Relaxed structures: BaPdGa6

In BaPdGa6, one Pd atom in 4 was replaced by Li, Cu or In. All runs used one cell of 32 atoms, in which the atoms and the lattice relaxed.

BaPdGa6 (P4/mmm), relaxed in PBEsol:
{"group": "P4/mmm", "cell": {"a": 4.426, "c": 8.055}, "sites": [["Ba", "1a", 0, 0, 0], ["Ga", "2h", 0.5, 0.5, 0.157], ["Ga", "4i", 0, 0.5, 0.3336], ["Pd", "1b", 0, 0, 0.5]]}

BaPdGa6 (P4/mmm), relaxed in r2SCAN+SOC:
{"group": "P4/mmm", "cell": {"a": 4.464, "c": 8.099}, "sites": [["Ba", "1a", 0, 0, 0], ["Ga", "2h", 0.5, 0.5, 0.1589], ["Ga", "4i", 0, 0.5, 0.3348], ["Pd", "1b", 0, 0, 0.5]]}

BaPdGa6 (P4/mmm), relaxed in HSE06:
{"group": "P4/mmm", "cell": {"a": 4.468, "c": 8.154}, "sites": [["Ba", "1a", 0, 0, 0], ["Ga", "2h", 0.5, 0.5, 0.1577], ["Ga", "4i", 0, 0.5, 0.335], ["Pd", "1b", 0, 0, 0.5]]}

BaPdGa6 (P4/mmm), relaxed in HISS:
{"group": "P4/mmm", "cell": {"a": 4.45, "c": 8.097}, "sites": [["Ba", "1a", 0, 0, 0], ["Ga", "2h", 0.5, 0.5, 0.1581], ["Ga", "4i", 0, 0.5, 0.335], ["Pd", "1b", 0, 0, 0.5]]}

Li substituting for Pd in BaPdGa6 (P4/mmm), 1 in 4, relaxed in r2SCAN:
{"group": "I4/mmm", "cell": {"a": 9.007, "c": 16.022}, "sites": [["Ba", "4d", 0, 0.5, 0.25], ["Ba", "4e", 0, 0, 0.2491], ["Ga", "16m", 0.2495, 0.2495, 0.3305], ["Ga", "16n", 0, 0.2504, 0.4172], ["Ga", "16n", 0, 0.2529, 0.0818], ["Li", "2a", 0, 0, 0], ["Pd", "2b", 0, 0, 0.5], ["Pd", "4c", 0, 0.5, 0]]}

Li substituting for Pd in BaPdGa6 (P4/mmm), 1 in 4, relaxed in PBEsol:
{"group": "I4/mmm", "cell": {"a": 8.913, "c": 15.959}, "sites": [["Ba", "4d", 0, 0.5, 0.25], ["Ba", "4e", 0, 0, 0.2492], ["Ga", "16m", 0.2494, 0.2494, 0.3294], ["Ga", "16n", 0, 0.2503, 0.4166], ["Ga", "16n", 0, 0.2518, 0.0824], ["Li", "2a", 0, 0, 0], ["Pd", "2b", 0, 0, 0.5], ["Pd", "4c", 0, 0.5, 0]]}

Li substituting for Pd in BaPdGa6 (P4/mmm), 1 in 4, relaxed in r2SCAN+SOC:
{"group": "I4/mmm", "cell": {"a": 8.997, "c": 16.043}, "sites": [["Ba", "4d", 0, 0.5, 0.25], ["Ba", "4e", 0, 0, 0.2491], ["Ga", "16m", 0.2495, 0.2495, 0.3305], ["Ga", "16n", 0, 0.2504, 0.4172], ["Ga", "16n", 0, 0.2529, 0.0818], ["Li", "2a", 0, 0, 0], ["Pd", "2b", 0, 0, 0.5], ["Pd", "4c", 0, 0.5, 0]]}

Li substituting for Pd in BaPdGa6 (P4/mmm), 1 in 4, relaxed in HSE06:
{"group": "I4/mmm", "cell": {"a": 9.012, "c": 16.139}, "sites": [["Ba", "4d", 0, 0.5, 0.25], ["Ba", "4e", 0, 0, 0.249], ["Ga", "16m", 0.2494, 0.2494, 0.3298], ["Ga", "16n", 0, 0.2503, 0.4172], ["Ga", "16n", 0, 0.253, 0.0818], ["Li", "2a", 0, 0, 0], ["Pd", "2b", 0, 0, 0.5], ["Pd", "4c", 0, 0.5, 0]]}

Li substituting for Pd in BaPdGa6 (P4/mmm), 1 in 4, relaxed in HISS:
{"group": "I4/mmm", "cell": {"a": 8.978, "c": 16.03}, "sites": [["Ba", "4d", 0, 0.5, 0.25], ["Ba", "4e", 0, 0, 0.249], ["Ga", "16m", 0.2494, 0.2494, 0.3301], ["Ga", "16n", 0, 0.2504, 0.4172], ["Ga", "16n", 0, 0.2531, 0.0818], ["Li", "2a", 0, 0, 0], ["Pd", "2b", 0, 0, 0.5], ["Pd", "4c", 0, 0.5, 0]]}

Cu substituting for Pd in BaPdGa6 (P4/mmm), 1 in 4, relaxed in r2SCAN:
{"group": "I4/mmm", "cell": {"a": 8.942, "c": 16.066}, "sites": [["Ba", "4d", 0, 0.5, 0.25], ["Ba", "4e", 0, 0, 0.2503], ["Cu", "2a", 0, 0, 0], ["Ga", "16m", 0.2494, 0.2494, 0.3301], ["Ga", "16n", 0, 0.2464, 0.0816], ["Ga", "16n", 0, 0.2498, 0.4174], ["Pd", "2b", 0, 0, 0.5], ["Pd", "4c", 0, 0.5, 0]]}

Cu substituting for Pd in BaPdGa6 (P4/mmm), 1 in 4, relaxed in PBEsol:
{"group": "I4/mmm", "cell": {"a": 8.855, "c": 16.001}, "sites": [["Ba", "4d", 0, 0.5, 0.25], ["Ba", "4e", 0, 0, 0.2504], ["Cu", "2a", 0, 0, 0], ["Ga", "16m", 0.2495, 0.2495, 0.329], ["Ga", "16n", 0, 0.2467, 0.0822], ["Ga", "16n", 0, 0.25, 0.4168], ["Pd", "2b", 0, 0, 0.5], ["Pd", "4c", 0, 0.5, 0]]}

Cu substituting for Pd in BaPdGa6 (P4/mmm), 1 in 4, relaxed in r2SCAN+SOC:
{"group": "I4/mmm", "cell": {"a": 8.934, "c": 16.084}, "sites": [["Ba", "4d", 0, 0.5, 0.25], ["Ba", "4e", 0, 0, 0.2504], ["Cu", "2a", 0, 0, 0], ["Ga", "16m", 0.2494, 0.2494, 0.3301], ["Ga", "16n", 0, 0.2464, 0.0816], ["Ga", "16n", 0, 0.2497, 0.4174], ["Pd", "2b", 0, 0, 0.5], ["Pd", "4c", 0, 0.5, 0]]}

Cu substituting for Pd in BaPdGa6 (P4/mmm), 1 in 4, relaxed in HSE06:
{"group": "I4/mmm", "cell": {"a": 8.956, "c": 16.18}, "sites": [["Ba", "4d", 0, 0.5, 0.25], ["Ba", "4e", 0, 0, 0.25], ["Cu", "2a", 0, 0, 0], ["Ga", "16m", 0.2494, 0.2494, 0.3294], ["Ga", "16n", 0, 0.2481, 0.0817], ["Ga", "16n", 0, 0.2497, 0.4174], ["Pd", "2b", 0, 0, 0.5], ["Pd", "4c", 0, 0.5, 0]]}

Cu substituting for Pd in BaPdGa6 (P4/mmm), 1 in 4, relaxed in HISS:
{"group": "I4/mmm", "cell": {"a": 8.92, "c": 16.069}, "sites": [["Ba", "4d", 0, 0.5, 0.25], ["Ba", "4e", 0, 0, 0.25], ["Cu", "2a", 0, 0, 0], ["Ga", "16m", 0.2494, 0.2494, 0.3297], ["Ga", "16n", 0, 0.2476, 0.0817], ["Ga", "16n", 0, 0.2495, 0.4174], ["Pd", "2b", 0, 0, 0.5], ["Pd", "4c", 0, 0.5, 0]]}

In substituting for Pd in BaPdGa6 (P4/mmm), 1 in 4, relaxed in r2SCAN:
{"group": "I4/mmm", "cell": {"a": 9.102, "c": 16.04}, "sites": [["Ba", "4d", 0, 0.5, 0.25], ["Ba", "4e", 0, 0, 0.2468], ["Ga", "16m", 0.2487, 0.2487, 0.33], ["Ga", "16n", 0, 0.2482, 0.4172], ["Ga", "16n", 0, 0.2674, 0.0861], ["In", "2a", 0, 0, 0], ["Pd", "2b", 0, 0, 0.5], ["Pd", "4c", 0, 0.5, 0]]}

In substituting for Pd in BaPdGa6 (P4/mmm), 1 in 4, relaxed in PBEsol:
{"group": "I4/mmm", "cell": {"a": 9.007, "c": 15.975}, "sites": [["Ba", "4d", 0, 0.5, 0.25], ["Ba", "4e", 0, 0, 0.2469], ["Ga", "16m", 0.2486, 0.2486, 0.329], ["Ga", "16n", 0, 0.2481, 0.4166], ["Ga", "16n", 0, 0.2672, 0.087], ["In", "2a", 0, 0, 0], ["Pd", "2b", 0, 0, 0.5], ["Pd", "4c", 0, 0.5, 0]]}

In substituting for Pd in BaPdGa6 (P4/mmm), 1 in 4, relaxed in r2SCAN+SOC:
{"group": "I4/mmm", "cell": {"a": 9.104, "c": 16.028}, "sites": [["Ba", "4d", 0, 0.5, 0.25], ["Ba", "4e", 0, 0, 0.2468], ["Ga", "16m", 0.2487, 0.2487, 0.3301], ["Ga", "16n", 0, 0.2482, 0.4173], ["Ga", "16n", 0, 0.2673, 0.0861], ["In", "2a", 0, 0, 0], ["Pd", "2b", 0, 0, 0.5], ["Pd", "4c", 0, 0.5, 0]]}

In substituting for Pd in BaPdGa6 (P4/mmm), 1 in 4, relaxed in HSE06:
{"group": "I4/mmm", "cell": {"a": 9.103, "c": 16.171}, "sites": [["Ba", "4d", 0, 0.5, 0.25], ["Ba", "4e", 0, 0, 0.2465], ["Ga", "16m", 0.2487, 0.2487, 0.3292], ["Ga", "16n", 0, 0.2482, 0.4171], ["Ga", "16n", 0, 0.2682, 0.0863], ["In", "2a", 0, 0, 0], ["Pd", "2b", 0, 0, 0.5], ["Pd", "4c", 0, 0.5, 0]]}

In substituting for Pd in BaPdGa6 (P4/mmm), 1 in 4, relaxed in HISS:
{"group": "I4/mmm", "cell": {"a": 9.057, "c": 16.071}, "sites": [["Ba", "4d", 0, 0.5, 0.25], ["Ba", "4e", 0, 0, 0.2464], ["Ga", "16m", 0.2486, 0.2486, 0.3293], ["Ga", "16n", 0, 0.2483, 0.4171], ["Ga", "16n", 0, 0.2678, 0.0863], ["In", "2a", 0, 0, 0], ["Pd", "2b", 0, 0, 0.5], ["Pd", "4c", 0, 0.5, 0]]}
